Relaxed structures: WMoN2

Biaxial strain was applied to WMoN2 in the (010) plane. Positive strain is tensile. Indices refer to the conventional cell of the ordered crystal (Pmm2). On the hexagonal axes of the simpler crystal in which Mo and W aren't told apart, (010) is of the type {0001}. The atoms and the rest of the lattice relaxed, so that the only stress is the imposed one.

WMoN2 (Pmm2), +1.5% biaxial strain in the (010) plane, relaxed in PBE (VASP):
{"group": "Pmm2", "cell": {"a": 2.854, "b": 2.914, "c": 5.055}, "sites": [["Mo", "1c", 0.5, 0, 0.0065], ["N", "1a", 0, 0, 0.6617], ["N", "1b", 0, 0.5, 0.171], ["W", "1d", 0.5, 0.5, 0.4942]]}

WMoN2 (Pmm2), +3% biaxial strain in the (010) plane, relaxed in PBE (VASP):
{"group": "Pmm2", "cell": {"a": 2.827, "b": 2.957, "c": 5.129}, "sites": [["Mo", "1c", 0.5, 0, 0.0063], ["N", "1a", 0, 0, 0.6608], ["N", "1b", 0, 0.5, 0.1718], ["W", "1d", 0.5, 0.5, 0.4944]]}

WMoN2 (Pmm2), +4.5% biaxial strain in the (010) plane, relaxed in PBE (VASP):
{"group": "Pmm2", "cell": {"a": 2.803, "b": 3.0, "c": 5.204}, "sites": [["Mo", "1c", 0.5, 0, 0.0061], ["N", "1a", 0, 0, 0.6597], ["N", "1b", 0, 0.5, 0.1727], ["W", "1d", 0.5, 0.5, 0.4948]]}

WMoN2 (Pmm2), +4.5% biaxial strain in the (010) plane, other dimensions held, relaxed in PBE (VASP):
{"group": "Pmm2", "cell": {"a": 2.882, "b": 3.0, "c": 5.204}, "sites": [["Mo", "1c", 0.5, 0, 0.0102], ["N", "1a", 0, 0, 0.6589], ["N", "1b", 0, 0.5, 0.1728], ["W", "1d", 0.5, 0.5, 0.4914]]}
